Relaxed structures: Rb3Bi

Films of Rb3Bi with (110) faces were cut to different thicknesses. Each has the bulk's composition, and bare surfaces. The in-plane lattice was held at the bulk's, and all atoms relaxed.

Rb3Bi (Fm-3m), relaxed in HSE06 (our DFT code):
{"group": "Fm-3m", "cell": {"a": 9.045}, "sites": [["Bi", "4b", 0, 0, 0.5], ["Rb", "4a", 0, 0, 0], ["Rb", "8c", 0.25, 0.25, 0.25]]}

Rb3Bi (Fm-3m), relaxed in AM05 (SIESTA):
{"group": "Fm-3m", "cell": {"a": 9.013}, "sites": [["Bi", "4b", 0, 0, 0.5], ["Rb", "4a", 0, 0, 0], ["Rb", "8c", 0.25, 0.25, 0.25]]}

The (110) surface of Rb3Bi (Fm-3m), 6.3 Å film, relaxed in HSE06 (our DFT code):
8
Lattice="6.3956 0 0 0 9.0447 0 0 0 16.1508" pbc="T T F"
Rb 0 1.958 6.168
Rb 0 7.086 6.168
Rb 3.198 4.522 6.728
Bi 3.198 0 7.203
Bi 0 4.522 8.948
Rb 0 0 9.423
Rb 3.198 2.564 9.983
Rb 3.198 6.481 9.983

The (110) surface of Rb3Bi (Fm-3m), 6.3 Å film, relaxed in PBEsol (our DFT code):
8
Lattice="6.3016 0 0 0 8.9118 0 0 0 16.1508" pbc="T T F"
Rb 0 1.933 6.158
Rb 0 6.979 6.158
Rb 3.151 4.456 6.743
Bi 3.151 0 7.237
Bi 0 4.456 8.914
Rb 0 0 9.408
Rb 3.151 2.523 9.993
Rb 3.151 6.389 9.993

The (110) surface of Rb3Bi (Fm-3m), 6.3 Å film, relaxed in r2SCAN (our DFT code):
8
Lattice="6.3646 0 0 0 9.0009 0 0 0 16.1508" pbc="T T F"
Rb 0 1.947 6.15
Rb 0 7.054 6.15
Rb 3.182 4.5 6.752
Bi 3.182 0 7.191
Bi 0 4.5 8.959
Rb 0 0 9.399
Rb 3.182 2.553 10.001
Rb 3.182 6.448 10.001

The (110) surface of Rb3Bi (Fm-3m), 6.3 Å film, relaxed in AM05 (SIESTA):
8
Lattice="6.3728 0 0 0 9.0125 0 0 0 16.1508" pbc="T T F"
Rb 0 1.999 6.223
Rb 0 7.013 6.223
Rb 3.186 4.506 6.733
Bi 3.186 0 7.157
Bi 0 4.506 8.994
Rb 0 0 9.418
Rb 3.186 2.507 9.927
Rb 3.186 6.506 9.927

The (110) surface of Rb3Bi (Fm-3m), 9.5 Å film, relaxed in HSE06 (our DFT code):
12
Lattice="6.3956 0 0 0 9.0447 0 0 0 19.3016" pbc="T T F"
Rb 0 1.933 6.004
Rb 0 7.112 6.004
Bi 3.198 0 6.6
Rb 3.198 4.522 6.94
Rb 0 0 9.651
Rb 3.198 2.107 9.651
Bi 0 4.522 9.651
Rb 3.198 6.937 9.651
Rb 3.198 4.522 12.361
Bi 3.198 0 12.701
Rb 0 1.933 13.297
Rb 0 7.112 13.297

The (110) surface of Rb3Bi (Fm-3m), 9.5 Å film, relaxed in PBEsol (our DFT code):
12
Lattice="6.3016 0 0 0 8.9118 0 0 0 19.3016" pbc="T T F"
Rb 0 1.922 6.057
Rb 0 6.989 6.057
Bi 3.151 0 6.663
Rb 3.151 4.456 6.94
Rb 0 0 9.651
Rb 3.151 2.1 9.651
Bi 0 4.456 9.651
Rb 3.151 6.812 9.651
Rb 3.151 4.456 12.362
Bi 3.151 0 12.639
Rb 0 1.922 13.245
Rb 0 6.989 13.245

The (110) surface of Rb3Bi (Fm-3m), 9.5 Å film, relaxed in r2SCAN (our DFT code):
12
Lattice="6.3646 0 0 0 9.0009 0 0 0 19.3016" pbc="T T F"
Rb 0 1.933 6
Rb 0 7.068 6
Bi 3.182 0 6.62
Rb 3.182 4.5 6.974
Rb 0 0 9.651
Rb 3.182 2.105 9.651
Bi 0 4.5 9.651
Rb 3.182 6.896 9.651
Rb 3.182 4.5 12.328
Bi 3.182 0 12.682
Rb 0 1.933 13.302
Rb 0 7.068 13.302

The (110) surface of Rb3Bi (Fm-3m), 9.5 Å film, relaxed in AM05 (SIESTA):
12
Lattice="6.3728 0 0 0 9.0125 0 0 0 19.3016" pbc="T T F"
Rb 0 1.964 6.126
Rb 0 7.048 6.126
Bi 3.186 0 6.59
Rb 3.186 4.506 6.928
Rb 0 0 9.651
Rb 3.186 2.092 9.651
Bi 0 4.506 9.651
Rb 3.186 6.92 9.651
Rb 3.186 4.506 12.373
Bi 3.186 0 12.711
Rb 0 1.964 13.175
Rb 0 7.048 13.175

The (110) surface of Rb3Bi (Fm-3m), 12.6 Å film, relaxed in HSE06 (our DFT code):
16
Lattice="6.3956 0 0 0 9.0447 0 0 0 22.4524" pbc="T T F"
Rb 0 2.01 5.892
Rb 0 7.035 5.892
Bi 3.198 0 6.755
Rb 3.198 4.522 6.94
Rb 0 0 9.107
Bi 0 4.522 9.204
Rb 3.198 2.223 9.871
Rb 3.198 6.822 9.871
Rb 0 2.299 12.581
Rb 0 6.746 12.581
Bi 3.198 0 13.249
Rb 3.198 4.522 13.345
Rb 0 0 15.513
Bi 0 4.522 15.697
Rb 3.198 2.513 16.56
Rb 3.198 6.532 16.56

The (110) surface of Rb3Bi (Fm-3m), 12.6 Å film, relaxed in PBEsol (our DFT code):
16
Lattice="6.3016 0 0 0 8.9118 0 0 0 22.4524" pbc="T T F"
Rb 0 1.994 5.945
Rb 0 6.918 5.945
Bi 3.151 0 6.833
Rb 3.151 4.456 6.981
Rb 0 0 9.127
Bi 0 4.456 9.218
Rb 3.151 2.198 9.903
Rb 3.151 6.714 9.903
Rb 0 2.258 12.549
Rb 0 6.653 12.549
Bi 3.151 0 13.234
Rb 3.151 4.456 13.326
Rb 0 0 15.471
Bi 0 4.456 15.62
Rb 3.151 2.462 16.508
Rb 3.151 6.45 16.508

The (110) surface of Rb3Bi (Fm-3m), 12.6 Å film, relaxed in r2SCAN (our DFT code):
16
Lattice="6.3646 0 0 0 9.0009 0 0 0 22.4524" pbc="T T F"
Rb 0 2.001 5.914
Rb 0 7 5.914
Bi 3.182 0 6.777
Rb 3.182 4.5 6.981
Rb 0 0 9.142
Bi 0 4.5 9.242
Rb 3.182 2.21 9.882
Rb 3.182 6.79 9.882
Rb 0 2.29 12.571
Rb 0 6.711 12.571
Bi 3.182 0 13.21
Rb 3.182 4.5 13.311
Rb 0 0 15.471
Bi 0 4.5 15.675
Rb 3.182 2.5 16.539
Rb 3.182 6.501 16.539

The (110) surface of Rb3Bi (Fm-3m), 12.6 Å film, relaxed in AM05 (SIESTA):
16
Lattice="6.3728 0 0 0 9.0125 0 0 0 22.4524" pbc="T T F"
Rb 0 2.026 6.047
Rb 0 6.986 6.047
Bi 3.186 0 6.773
Rb 3.186 4.506 6.923
Rb 0 0 9.232
Bi 0 4.506 9.216
Rb 3.186 2.211 9.842
Rb 3.186 6.802 9.842
Rb 0 2.296 12.611
Rb 0 6.717 12.611
Bi 3.186 0 13.237
Rb 3.186 4.506 13.221
Rb 0 0 15.529
Bi 0 4.506 15.68
Rb 3.186 2.48 16.406
Rb 3.186 6.532 16.406

The (110) surface of Rb3Bi (Fm-3m), 15.8 Å film, relaxed in HSE06 (our DFT code):
20
Lattice="6.3956 0 0 0 9.0447 0 0 0 25.6032" pbc="T T F"
Rb 0 1.972 5.886
Rb 0 7.072 5.886
Bi 3.198 0 6.627
Rb 3.198 4.522 6.904
Rb 0 0 9.274
Bi 0 4.522 9.386
Rb 3.198 2.176 9.7
Rb 3.198 6.869 9.7
Bi 3.198 0 12.802
Rb 0 2.167 12.802
Rb 3.198 4.522 12.802
Rb 0 6.878 12.802
Rb 3.198 2.176 15.903
Rb 3.198 6.869 15.903
Bi 0 4.522 16.218
Rb 0 0 16.329
Rb 3.198 4.522 18.699
Bi 3.198 0 18.976
Rb 0 1.972 19.718
Rb 0 7.072 19.718

The (110) surface of Rb3Bi (Fm-3m), 15.8 Å film, relaxed in PBEsol (our DFT code):
20
Lattice="6.3016 0 0 0 8.9118 0 0 0 25.6032" pbc="T T F"
Rb 0 1.96 5.972
Rb 0 6.952 5.972
Bi 3.151 0 6.731
Rb 3.151 4.456 6.961
Rb 0 0 9.322
Bi 0 4.456 9.421
Rb 3.151 2.156 9.748
Rb 3.151 6.756 9.748
Bi 3.151 0 12.802
Rb 0 2.139 12.802
Rb 3.151 4.456 12.802
Rb 0 6.773 12.802
Rb 3.151 2.156 15.855
Rb 3.151 6.756 15.855
Bi 0 4.456 16.182
Rb 0 0 16.282
Rb 3.151 4.456 18.642
Bi 3.151 0 18.872
Rb 0 1.96 19.631
Rb 0 6.952 19.631

The (110) surface of Rb3Bi (Fm-3m), 15.8 Å film, relaxed in r2SCAN (our DFT code):
20
Lattice="6.3646 0 0 0 9.0009 0 0 0 25.6032" pbc="T T F"
Rb 0 1.968 5.908
Rb 0 7.033 5.908
Bi 3.182 0 6.661
Rb 3.182 4.5 6.953
Rb 0 0 9.309
Bi 0 4.5 9.422
Rb 3.182 2.172 9.717
Rb 3.182 6.829 9.717
Bi 3.182 0 12.802
Rb 0 2.172 12.802
Rb 3.182 4.5 12.802
Rb 0 6.829 12.802
Rb 3.182 2.172 15.886
Rb 3.182 6.829 15.886
Bi 0 4.5 16.181
Rb 0 0 16.294
Rb 3.182 4.5 18.65
Bi 3.182 0 18.943
Rb 0 1.968 19.695
Rb 0 7.033 19.695

The (110) surface of Rb3Bi (Fm-3m), 15.8 Å film, relaxed in AM05 (SIESTA):
20
Lattice="6.3728 0 0 0 9.0125 0 0 0 25.6032" pbc="T T F"
Rb 0 1.996 6.055
Rb 0 7.017 6.055
Bi 3.186 0 6.645
Rb 3.186 4.506 6.877
Rb 0 0 9.389
Bi 0 4.506 9.378
Rb 3.186 2.172 9.692
Rb 3.186 6.841 9.692
Bi 3.186 0 12.802
Rb 0 2.179 12.802
Rb 3.186 4.506 12.802
Rb 0 6.834 12.802
Rb 3.186 2.172 15.911
Rb 3.186 6.841 15.911
Rb 0 0 16.215
Bi 0 4.506 16.225
Rb 3.186 4.506 18.726
Bi 3.186 0 18.958
Rb 0 1.996 19.548
Rb 0 7.017 19.548
